Trigonal Pb2ZnSSe2 from first principles

Pb2ZnSSe2 was modelled from Pb2SnSSe2 (P-3m1; itself made from PbSe by substitution) by replacing Sn by Zn.

r2SCAN: meta-GGA DFT (our DFT code), gave the structure
HSE06: hybrid DFT (VASP), relaxed for itself
PBEsol: plane-wave DFT (our DFT code), relaxed for itself

Computing times, on virtual CPUs of a shared AMD EPYC server
Method | k-points | One run
r2SCAN (our DFT code) | 10×10×3 | 43 s on 1 CPU
PBEsol (our DFT code) | 10×10×3 | 31 s on 1 CPU
r2SCAN+rVV10 (our DFT code) | 10×10×3 | 31 s on 1 CPU
TM (VASP) | 10×10×3 | not given
HSE06 (VASP) | 5×5×2 | not given
One run is the wall time to compute the 6-atom cell from scratch, at fixed geometry with those k-points, plus any analysis of its bands, orbitals and charges, which differs between methods. Semilocal runs correct the energies, forces and stresses of HSE06 (VASP) for a coarse k-mesh, and a single run's time leaves them out.

A machine-learned potential finds that this structure, once disturbed, distorts and gains at least 70 meV per atom. Spin-orbit coupling is left out of the properties listed below, though the crystal holds Pb. The formation energy's elemental references include the S8 molecule. The HSE06 k-mesh is coarse, which can put its gap about 0.05 eV off. The density of states is a broadened average over interpolated bands, and can be 20% or more from the value at the Fermi level itself.

The crystal is trigonal (P-3m1). Its primitive cell in POSCAR format:
Pb2ZnSSe2
1.0
2.0462 0 3.544
-4.0923 0 0
0 -10.2164 0
S Se Zn Pb
1 2 1 2
Direct
0 0 0
0.6667 0.3333 0.6356
0.3333 0.6667 0.3644
0 0 0.5
0.3333 0.6667 0.8267
0.6667 0.3333 0.1733

At 0 K, r2SCAN finds it unstable, with imaginary vibration at the zone centre (down to 39i cm⁻¹), though PBEsol finds no imaginary vibration at the zone centre.

Band gap (eV): r2SCAN gives 0.22, HSE06 gives 0.45, PBEsol gives 0.00
Formation energy (eV/atom): r2SCAN gives −0.598, HSE06 gives −0.535, PBEsol gives −0.476
Volume per atom (Å³): r2SCAN gives 24.70, HSE06 gives 24.65, PBEsol gives 23.88
Bulk modulus (GPa): PBEsol gives 64
Density of states at E_F (states/eV per atom): PBEsol gives 0.02
Shear modulus (GPa): PBEsol gives 18